Relaxed structures: MgZnO2

The amount of Ga in MgZnO2 was varied, by putting it in place of one Zn atom in cells of 32 and 16 atoms. In each cell the atoms and the lattice relaxed.

MgZnO2 (Pmc21), relaxed in r2SCAN+rVV10 (our DFT code):
{"group": "Pmc2_1", "cell": {"a": 3.258, "b": 5.601, "c": 5.136}, "sites": [["Mg", "2b", 0.5, 0.1707, 0.0021], ["O", "2a", 0, 0.3324, 0.1165], ["O", "2b", 0.5, 0.1638, 0.6182], ["Zn", "2a", 0, 0.3329, 0.5026]]}

MgZnO2 (Pmc21), relaxed in WC (SIESTA):
{"group": "Pmc2_1", "cell": {"a": 3.299, "b": 5.651, "c": 5.135}, "sites": [["Mg", "2b", 0.5, 0.1734, 0.0039], ["O", "2a", 0, 0.3351, 0.117], ["O", "2b", 0.5, 0.1646, 0.6147], ["Zn", "2a", 0, 0.332, 0.5038]]}

Ga substituting for Zn in MgZnO2 (Pmc21), 12.5% Ga, relaxed in r2SCAN (our DFT code):
32
Lattice="0 5.178 -5.6282 0 5.1765 5.6268 6.5452 5.1772 -0.0007" pbc="T T T"
O 1.628 5.795 -4.711
Zn 0 5.216 -3.756
O 3.273 8.37 -3.768
Ga 0 2.6 -1.87
O 0 5.767 -1.868
O 3.275 5.781 -1.867
Zn 0 7.761 -1.871
Zn 3.246 7.768 -1.891
O 3.27 10.958 -1.867
O 1.548 3.18 -0.965
Mg 1.639 5.202 -0.96
Mg 4.901 5.184 -0.955
O 4.997 8.358 -0.966
Mg 1.644 10.361 -0.955
Mg 4.906 10.38 -0.961
O 1.633 8.389 -0.913
O 1.635 5.788 0.919
O 4.917 5.794 0.916
O 4.91 10.965 0.918
Mg 1.633 2.595 0.97
Mg 1.645 7.765 0.956
Mg 4.912 7.772 0.969
Mg 4.9 12.942 0.956
Zn 0 5.177 1.85
O 0 3.198 1.878
Zn 3.277 5.188 1.871
O 3.272 8.369 1.86
Zn 3.268 10.365 1.87
O 0 8.329 1.964
Zn 3.299 7.767 3.737
O 0 5.888 3.764
O 4.912 8.388 4.715

Ga substituting for Zn in MgZnO2 (Pmc21), 12.5% Ga, relaxed in PBEsol (our DFT code):
32
Lattice="0 5.1817 -5.6278 0 5.1787 5.6249 6.5555 5.1802 -0.0014" pbc="T T T"
O 1.631 5.792 -4.71
Zn 0 5.219 -3.76
O 3.279 8.381 -3.76
Ga 0 2.604 -1.869
O 0 5.773 -1.876
O 3.282 5.79 -1.875
Zn 0 7.764 -1.868
Zn 3.253 7.772 -1.889
O 3.274 10.97 -1.876
O 1.556 3.18 -0.963
Mg 1.643 5.207 -0.966
Mg 4.909 5.185 -0.962
O 5 8.361 -0.964
Mg 1.647 10.365 -0.964
Mg 4.912 10.388 -0.968
O 1.637 8.387 -0.918
O 1.638 5.787 0.921
O 4.925 5.791 0.917
O 4.917 10.967 0.919
Mg 1.636 2.596 0.978
Mg 1.649 7.77 0.96
Mg 4.92 7.776 0.977
Mg 4.907 12.95 0.959
Zn 0 5.18 1.845
O 0 3.205 1.886
Zn 3.282 5.191 1.867
O 3.277 8.38 1.867
Zn 3.274 10.371 1.866
O 0 8.342 1.961
Zn 3.302 7.771 3.738
O 0 5.889 3.755
O 4.919 8.386 4.709

Ga substituting for Zn in MgZnO2 (Pmc21), 12.5% Ga, relaxed in r2SCAN+rVV10 (our DFT code):
32
Lattice="0 5.1617 -5.616 0 5.1594 5.6139 6.5307 5.1606 -0.0011" pbc="T T T"
O 1.624 5.776 -4.702
O 3.267 8.343 -3.759
Zn 0 5.2 -3.749
Ga 0 2.593 -1.866
O 0 5.745 -1.865
O 3.269 5.762 -1.863
Zn 0 7.735 -1.867
Zn 3.24 7.745 -1.886
O 3.262 10.922 -1.864
O 1.546 3.17 -0.962
Mg 1.636 5.187 -0.958
Mg 4.891 5.167 -0.954
O 4.985 8.331 -0.963
Mg 1.64 10.328 -0.955
Mg 4.894 10.347 -0.959
O 1.629 8.361 -0.912
O 1.631 5.769 0.917
O 4.906 5.775 0.913
O 4.899 10.929 0.916
Mg 1.631 2.588 0.968
Mg 1.641 7.741 0.954
Mg 4.9 7.748 0.967
Mg 4.89 12.901 0.953
Zn 0 5.16 1.847
O 0 3.185 1.873
Zn 3.27 5.172 1.866
O 3.264 8.342 1.856
Zn 3.261 10.333 1.865
O 0 8.302 1.958
Zn 3.291 7.744 3.729
O 0 5.867 3.755
O 4.902 8.359 4.703

Ga substituting for Zn in MgZnO2 (Pmc21), 12.5% Ga, relaxed in WC (SIESTA):
32
Lattice="0 5.1664 -5.6732 0 5.16 5.6672 6.6113 5.1632 -0.003" pbc="T T T"
O 1.647 5.76 -4.749
Zn 0 5.212 -3.796
O 3.307 8.355 -3.78
Ga 0 2.608 -1.879
O 0 5.746 -1.903
O 3.313 5.769 -1.901
Zn 0 7.74 -1.886
Zn 3.29 7.754 -1.904
O 3.298 10.932 -1.904
O 1.581 3.167 -0.966
Mg 1.659 5.21 -0.98
Mg 4.95 5.167 -0.981
O 5.03 8.33 -0.969
Mg 1.661 10.33 -0.984
Mg 4.952 10.373 -0.983
O 1.651 8.337 -0.933
O 1.653 5.756 0.932
O 4.965 5.757 0.922
O 4.959 10.92 0.929
Mg 1.651 2.594 0.994
Mg 1.664 7.754 0.973
Mg 4.96 7.757 0.991
Mg 4.947 12.917 0.97
O 0 3.189 1.909
Zn 0 5.17 1.854
Zn 3.309 5.182 1.879
O 3.304 8.352 1.89
Zn 3.302 10.346 1.876
O 0 8.319 1.972
O 0 5.855 3.772
Zn 3.322 7.751 3.766
O 4.96 8.333 4.737

Ga substituting for Zn in MgZnO2 (Pmc21), 25% Ga, relaxed in r2SCAN (our DFT code):
16
Lattice="-3.2844 -5.1997 0.0004 3.2844 -5.1997 0.0004 3.2844 -0.0004 5.6348" pbc="T T T"
O -1.645 -4.585 0.918
O 1.645 -4.585 0.918
Mg 1.632 -7.805 0.969
Mg 1.652 -2.605 0.968
O 0 -7.189 1.874
Zn 0 -5.198 1.855
Zn 3.284 -5.175 1.871
O 0 -2.038 1.949
Zn 3.284 -2.612 3.745
Ga 3.284 -7.787 3.763
O 3.284 -4.598 3.765
O 0 -4.494 3.775
O 1.718 -7.195 4.681
Mg 1.649 -5.18 4.677
Mg 4.92 -5.18 4.677
O 1.566 -1.995 4.68

Ga substituting for Zn in MgZnO2 (Pmc21), 25% Ga, relaxed in PBEsol (our DFT code):
16
Lattice="-3.2884 -5.2037 0.0011 3.2884 -5.2037 0.0011 3.2884 -0.0012 5.6347" pbc="T T T"
O -1.648 -4.593 0.922
O 1.648 -4.593 0.922
Mg 1.633 -7.81 0.976
Mg 1.655 -2.606 0.975
O 0 -7.187 1.885
Zn 0 -5.202 1.852
Zn 3.288 -5.18 1.87
O 0 -2.03 1.949
Zn 3.288 -2.617 3.747
Ga 3.288 -7.792 3.765
O 3.288 -4.6 3.759
O 0 -4.498 3.765
O 1.713 -7.205 4.681
Mg 1.649 -5.185 4.673
Mg 4.927 -5.185 4.673
O 1.576 -2.001 4.68

Ga substituting for Zn in MgZnO2 (Pmc21), 25% Ga, relaxed in r2SCAN+rVV10 (our DFT code):
16
Lattice="-3.2772 -5.1837 0.0005 3.2772 -5.1837 0.0005 3.2772 -0.0006 5.6218" pbc="T T T"
O -1.641 -4.571 0.916
O 1.641 -4.571 0.916
Mg 1.629 -7.779 0.967
Mg 1.648 -2.595 0.966
O 0 -7.168 1.87
Zn 0 -5.182 1.851
Zn 3.277 -5.158 1.867
O 0 -2.031 1.944
Zn 3.277 -2.603 3.738
Ga 3.277 -7.762 3.755
O 3.277 -4.585 3.757
O 0 -4.481 3.765
O 1.713 -7.174 4.67
Mg 1.644 -5.164 4.666
Mg 4.91 -5.164 4.666
O 1.564 -1.99 4.67

Ga substituting for Zn in MgZnO2 (Pmc21), 25% Ga, relaxed in WC (SIESTA):
16
Lattice="-3.3167 -5.1901 -0.0001 3.3167 -5.1901 -0.0001 3.3167 0.0001 5.6839" pbc="T T T"
O -1.662 -4.593 0.933
O 1.662 -4.593 0.933
Mg 1.646 -7.781 0.989
Mg 1.671 -2.591 0.989
O 0 -7.171 1.909
Zn 0 -5.18 1.863
Zn 3.317 -5.157 1.884
O 0 -2.017 1.961
Ga 3.317 -7.759 3.798
O 3.317 -4.596 3.782
O 0 -4.5 3.784
Zn 3.317 -2.608 3.78
O 1.71 -7.196 4.723
Mg 1.662 -5.161 4.709
Mg 4.971 -5.161 4.709
O 1.607 -2.006 4.723
